Crystal record: HfSi3C2Ge2 (Cm)

This crystal was modelled from SnSi3C2Ge2 (Cm; itself made from SiC by substitution) by replacing Sn by Hf.

Structure relaxed by PBEsol in the program VASP. Relaxed separately: the machine-learned potential PET-MAD-S 1.6.

Computing times, on virtual CPUs of a shared server
Method | k-points | One run
PBEsol (VASP) | 13×13×6 | 3.1 min on 6 CPUs
PET-MAD-S 1.6 | n/a | under 1 s on 1 CPU
One run is the wall time to compute the 8-atom cell from scratch, at fixed geometry with those k-points, plus any analysis of its bands, orbitals and charges, which differs between methods.

An atom moved by 0.8 Å as the cell relaxed, so its bonds may not be those that it was built with. The density of states is a broadened average over interpolated bands, and can be 20% or more from the value at the Fermi level itself. The formation energy's elemental references include diamond-cubic C.

The crystal is monoclinic (Cm). Its primitive cell in POSCAR format:
HfSi3C2Ge2
1.0
5.0262 -1.5222 -0.1206
5.0262 1.5222 -0.1206
-1.0908 0 7.6079
C Si Ge Hf
2 3 2 1
Direct
0.0246 0.0246 0.0154
0.7766 0.7766 0.2109
0.212 0.212 0.0964
0.9676 0.9676 0.2467
0.4682 0.4682 0.8882
0.4087 0.4087 0.5624
0.2264 0.2264 0.7689
0.6659 0.6659 0.461

At 0 K, PET-MAD-S 1.6 finds it unstable, with imaginary vibration in a supercell of 64 atoms (down to 83i cm⁻¹).

Formation energy (eV/atom): PBEsol gives −0.011, PET-MAD-S 1.6 gives 0.036
Volume per atom (Å³): PBEsol gives 14.50, PET-MAD-S 1.6 gives 14.78
Bulk modulus (GPa): PET-MAD-S 1.6 gives 125
Density of states at E_F (states/eV per atom): PBEsol gives 0.13

It has no band gap in PBEsol, and the states at the Fermi level are mainly Hf d and Ge p. The tight-binding model GFN1-xTB has no result, as it failed a test of convergence.